Relaxed structures: Y5RuIr4

Films of Y5RuIr4 with (110) faces were cut to different thicknesses. Each has the bulk's composition, and bare surfaces. The in-plane lattice was held at the bulk's, and all atoms relaxed.

The (110) surface of Y5RuIr4 (P4/mmm), 4.8 Å film, relaxed in r2SCAN:
20
Lattice="16.9023 0 0 0 4.8433 0 0 0 15.4017" pbc="T T F"
Y 6.56 2.422 6.322
Y 10.343 2.422 6.322
Y 0 2.422 6.427
Y 3.287 2.422 6.434
Y 13.616 2.422 6.434
Ir 1.635 0 6.708
Ir 15.267 0 6.708
Ir 4.964 0 6.757
Ir 11.939 0 6.757
Ru 8.451 0 7.237
Ru 8.451 2.422 8.165
Ir 4.964 2.422 8.645
Ir 11.939 2.422 8.645
Ir 1.635 2.422 8.694
Ir 15.267 2.422 8.694
Y 0 0 8.975
Y 3.287 0 8.967
Y 13.616 0 8.967
Y 6.56 0 9.08
Y 10.343 0 9.08

The (110) surface of Y5RuIr4 (P4/mmm), 4.8 Å film, relaxed in PBEsol:
20
Lattice="16.7061 0 0 0 4.8034 0 0 0 15.4017" pbc="T T F"
Y 6.508 2.402 6.32
Y 10.199 2.402 6.32
Y 0 2.402 6.43
Y 3.263 2.402 6.436
Y 13.443 2.402 6.436
Ir 1.627 0 6.732
Ir 15.079 0 6.732
Ir 4.938 0 6.782
Ir 11.768 0 6.782
Ru 8.353 0 7.219
Ru 8.353 2.402 8.183
Ir 4.938 2.402 8.619
Ir 11.768 2.402 8.619
Ir 1.627 2.402 8.67
Ir 15.079 2.402 8.67
Y 0 0 8.972
Y 3.263 0 8.965
Y 13.443 0 8.965
Y 6.508 0 9.082
Y 10.199 0 9.082

The (110) surface of Y5RuIr4 (P4/mmm), 7.2 Å film, relaxed in r2SCAN:
30
Lattice="16.9023 0 0 0 4.8433 0 0 0 17.8034" pbc="T T F"
Y 0 2.422 6.43
Y 3.377 2.422 6.418
Y 13.525 2.422 6.418
Y 6.734 2.422 6.478
Y 10.168 2.422 6.478
Ir 1.699 0 6.627
Ir 5.097 0 6.61
Ru 8.451 0 6.62
Ir 11.805 0 6.61
Ir 15.203 0 6.627
Y 0 0 8.902
Y 3.378 0 8.902
Y 6.745 0 8.902
Y 10.157 0 8.902
Y 13.525 0 8.902
Ir 1.689 2.422 8.902
Ir 5.038 2.422 8.902
Ru 8.451 2.422 8.902
Ir 11.864 2.422 8.902
Ir 15.214 2.422 8.902
Ir 1.699 0 11.176
Ir 5.097 0 11.193
Ru 8.451 0 11.183
Ir 11.805 0 11.193
Ir 15.203 0 11.176
Y 6.734 2.422 11.325
Y 10.168 2.422 11.325
Y 0 2.422 11.374
Y 3.377 2.422 11.385
Y 13.525 2.422 11.385

The (110) surface of Y5RuIr4 (P4/mmm), 7.2 Å film, relaxed in PBEsol:
30
Lattice="16.7061 0 0 0 4.8034 0 0 0 17.8034" pbc="T T F"
Y 0 2.402 6.446
Y 3.342 2.402 6.438
Y 13.364 2.402 6.438
Y 6.667 2.402 6.492
Y 10.039 2.402 6.492
Ir 1.677 0 6.646
Ir 5.035 0 6.636
Ir 11.671 0 6.636
Ir 15.029 0 6.646
Ru 8.353 0 6.663
Y 0 0 8.902
Y 3.337 0 8.902
Y 6.668 0 8.902
Y 10.038 0 8.902
Y 13.37 0 8.902
Ir 1.668 2.402 8.902
Ir 4.979 2.402 8.902
Ru 8.353 2.402 8.902
Ir 11.728 2.402 8.902
Ir 15.039 2.402 8.902
Ru 8.353 0 11.14
Ir 1.677 0 11.157
Ir 5.035 0 11.167
Ir 11.671 0 11.167
Ir 15.029 0 11.157
Y 6.667 2.402 11.311
Y 10.039 2.402 11.311
Y 0 2.402 11.358
Y 3.342 2.402 11.365
Y 13.364 2.402 11.365
